Relaxed structures: InGaP2

The Ga and In atoms of InGaP2 were arranged in different patterns on the sites that they share. All patterns used one cell of 16 atoms with 8 of these sites, and the atoms and the lattice relaxed.

InGaP2 (Fdd2), relaxed in PBEsol (VASP):
{"group": "Fdd2", "cell": {"a": 8.015, "b": 8.019, "c": 11.232}, "sites": [["Ga", "8a", 0, 0, 0.1175], ["In", "8a", 0, 0, 0.6175], ["P", "16b", 0.0134, 0.2366, 0.2425]]}

InGaP2 (Aem2), relaxed in PBEsol (VASP):
{"group": "Aem2", "cell": {"a": 8.019, "b": 7.996, "c": 11.268}, "sites": [["Ga", "4a", 0, 0, 0.0021], ["Ga", "4c", 0.24, 0.25, 0.7513], ["In", "4b", 0.5, 0, 0.0011], ["In", "4c", 0.2423, 0.25, 0.2514], ["P", "4c", 0.0125, 0.25, 0.8856], ["P", "4c", 0.4857, 0.25, 0.8657], ["P", "8d", 0.2366, 0.0133, 0.6261]]}

InGaP2 (Amm2), relaxed in PBEsol (VASP):
{"group": "Amm2", "cell": {"a": 8.011, "b": 8.0, "c": 11.309}, "sites": [["Ga", "4c", 0.2417, 0, 0.001], ["Ga", "4d", 0, 0.2497, 0.7523], ["In", "4c", 0.2405, 0, 0.5007], ["In", "4e", 0.5, 0.2486, 0.2511], ["P", "2a", 0, 0, 0.1306], ["P", "2a", 0, 0, 0.6412], ["P", "2b", 0.5, 0, 0.1108], ["P", "2b", 0.5, 0, 0.6213], ["P", "8f", 0.2368, 0.2395, 0.8761]]}
